Li2PF (P-6m2)

The starting structure is that of LiO (P6_3/mmc), with O replaced by equal parts of P and F in one ordered arrangement.

Method
Structure relaxed by PBE+D3(BJ) in a DFT program. Relaxed separately: r2SCAN+D4.

Computing times, on virtual CPUs of a shared Intel Xeon (Granite Rapids) server
Method | k-points | One run
PBE+D3(BJ) | 13×13×4 | 34 s on 1 CPU
r2SCAN+D4 | 13×13×4 | 24 s on 1 CPU
One run is the wall time to compute the 8-atom cell from scratch, at fixed geometry with those k-points, plus any analysis of its bands, orbitals and charges, which differs between methods.

A machine-learned potential finds that this structure, once disturbed, distorts and gains at least 203 meV per atom. The density of states is a broadened average over interpolated bands, and can be 20% or more from the value at the Fermi level itself. The formation energy's elemental references include orthorhombic P.

Structure
The crystal is hexagonal, P-6m2 (No. 187), with a = 3.426 Å, c = 10.141 Å. Its sites are Li 2h (1/3, 2/3, 0.2659), 1e (2/3, 1/3, 0), 1b (0, 0, 1/2); F 2i (2/3, 1/3, 0.3743); P 2g (0, 0, 0.1019).

Properties
Method | Formation energy (eV/atom) | Volume per atom (Å³) | Density of states at E_F (states/eV per atom)
PBE+D3(BJ) | −1.468 | 12.88 | 0.08
r2SCAN+D4 | −1.524 | 13.40 | 0.08

It has no band gap in PBE+D3(BJ), and the states at the Fermi level are mainly P p.